Hexagonal Nb4GePN2 from first principles

This crystal was built from V4GePN2 (P-6m2) by replacing V by Nb.

Our DFT code relaxed the cell in r2SCAN, with our DFT code's soft PAW datasets, plane waves to 500 eV, Gaussian smearing of 0.1 eV. A copy was also relaxed with the hybrid HSE06 (our DFT code).

Computing times, on virtual CPUs of a shared AMD EPYC server
Method | k-points | One run
r2SCAN (our DFT code) | 14×14×3 | 37 s on 1 CPU
r2SCAN-L (VASP) | 14×14×3 | not given
r2SCAN+rVV10 (VASP) | 14×14×3 | not given
HSE06 (our DFT code) | 11×11×3 | 34 s on 6 CPUs
HISS (our DFT code) | 11×11×3 | 52 s on 4 CPUs
PBEsol+DMFT (w2dynamics) | 18×18×4 | not given
One run is the wall time to compute the 8-atom cell from scratch, at fixed geometry with those k-points, plus any analysis of its bands, orbitals and charges, which differs between methods. DMFT's k-points and times are for primitive cells, which can have fewer atoms, and one run covers its bands and all the iterations of its loop.

The formation energy's elemental references include orthorhombic P. The resistivity is only the part that phonons cause in a perfect, ordered crystal, by the Boltzmann equation with harmonic phonons and no thermal expansion. In tests, half of 74 compounds measured 1.1 to 2 times r2SCAN's value, or 1.2 to 2.1 times PBEsol's, in part from their defects. A quarter measured more, carbides often several times as much, and a few about a third less than was computed. With a mean free path under about 3 nm a real metal's resistivity begins to saturate. That is left out, and may be why PBEsol puts titanium's and vanadium's about 25% high. Vanadium's is 60% high in r2SCAN, which makes its coupling too strong. The mean over directions is the inverse of the mean conductivity, and is near a polycrystal's value. HSE06 tends to make a metal's bands too wide and its moments too large, so a GGA is often nearer to measurement.

The crystal is hexagonal (P-6m2). Its primitive cell in fractional coordinates:
a, b, c = 3.29, 3.29, 11.775 Å; α, β, γ = 90°, 90°, 120°
N 0.6667 0.3333 0.2544
N 0.6667 0.3333 0.7456
P 0.3333 0.6667 0.5
Nb 0 0 0.3535
Nb 0 0 0.6465
Nb 0.3333 0.6667 0.1661
Nb 0.3333 0.6667 0.8339
Ge 0 0 0

Property | r2SCAN | HSE06
Formation energy (eV/atom) | −0.878 | −0.872
Volume per atom (Å³) | 13.80 | 13.55
Resistivity from phonons at 300 K (mean over directions), in μΩ cm | 49.1 | n/a

It has no band gap in r2SCAN, and the states at the Fermi level are mainly Nb d. It has none in HSE06 or HISS either. PBEsol in our DFT code disagrees on the resistivity from phonons at 300 K (mean over directions), giving 33.7 μΩ cm. Dynamical mean-field theory (PBEsol+DMFT in w2dynamics; U = 3.1 eV and J = 0.48 eV on Nb d; a static U of 6 eV on N p and 2 eV on P p) describes the paramagnet at 600 K. Such results depend on U and J, and some true Mott insulators stay metals. The paramagnet is a Fermi liquid. It has a mass enhancement of 1.1 and no large unscreened d moment.

At 0 K, r2SCAN finds no imaginary vibration in a supercell of 400 atoms.